Relaxed structures: SnGe2SeTe2

In SnGe2SeTe2, one Te atom in 8 (3-fold site) was replaced by S, Cl or As. All runs used one cell of 24 atoms, in which the atoms and the lattice relaxed.

As substituting for Te (3-fold site) in SnGe2SeTe2 (P3m1), 1 in 8, relaxed in PBE (GPAW):
{"group": "P3m1", "cell": {"a": 8.339, "c": 10.975}, "sites": [["As", "1b", "1/3", "2/3", 0.1892], ["Ge", "1a", 0, 0, 0.3265], ["Ge", "1b", "1/3", "2/3", 0.6597], ["Ge", "3d", 0.0295, 0.5148, 0.3182], ["Ge", "3d", 0.3387, 0.1693, 0.6595], ["Se", "1a", 0, 0, 0.8526], ["Se", "3d", 0.5001, 0.0002, 0.842], ["Sn", "1c", "2/3", "1/3", 0.9758], ["Sn", "3d", 0.1691, 0.3381, 0.9837], ["Te", "1c", "2/3", "1/3", 0.5216], ["Te", "3d", 0.1671, 0.3341, 0.5233], ["Te", "3d", 0.3338, 0.1669, 0.1928]]}
